Crystal record: CoAg2Sn2 (P-6m2)

The starting structure is that of Pd2AuSn2 (P3m1), with Pd replaced by equal parts of Co and Ag and Au replaced by Ag in one ordered arrangement.

PBEsol: plane-wave DFT (VASP), gave the structure
PET-OMat-S: machine-learned potential, relaxed for itself

Computing times, on virtual CPUs of a shared server
Method | k-points | One run
PBEsol (VASP) | 10×10×7 | 88 s on 1 CPU
r2SCAN+rVV10 (VASP) | 10×10×7 | 17 min on 1 CPU
PET-OMat-S | n/a | under 1 s on 1 CPU
One run is the wall time to compute the 5-atom cell from scratch, at fixed geometry with those k-points, plus any analysis of its bands, orbitals and charges, which differs between methods.

The density of states is a broadened average over interpolated bands, and can be 20% or more from the value at the Fermi level itself. The properties listed below are for a state with no moment on Co.

Property | PBEsol | PET-OMat-S
Formation energy (eV/atom) | −0.027 | 0.014
Volume per atom (Å³) | 18.31 | 19.32
Bulk modulus (GPa) | 112 | 91
Density of states at E_F (states/eV per atom) | 0.41 | n/a
Shear modulus (GPa) | 47 | 39
Debye temperature from elasticity (K) | 284 | 261
Highest phonon at Γ (cm⁻¹) | 219 | 204

It has no band gap in PBEsol.

At 0 K, PBEsol finds no imaginary vibration at the zone centre.

data_CoAg2Sn2
_symmetry_space_group_name_H-M 'P-6m2'
_symmetry_Int_Tables_number 187
_cell_length_a 4.417
_cell_length_b 4.417
_cell_length_c 5.419
_cell_angle_alpha 90
_cell_angle_beta 90
_cell_angle_gamma 120
loop_
_atom_site_label
_atom_site_fract_x
_atom_site_fract_y
_atom_site_fract_z
Co1 0 0 0.5
Ag1 0.6667 0.3333 0.2481
Sn1 0 0 0
Sn2 0.3333 0.6667 0.5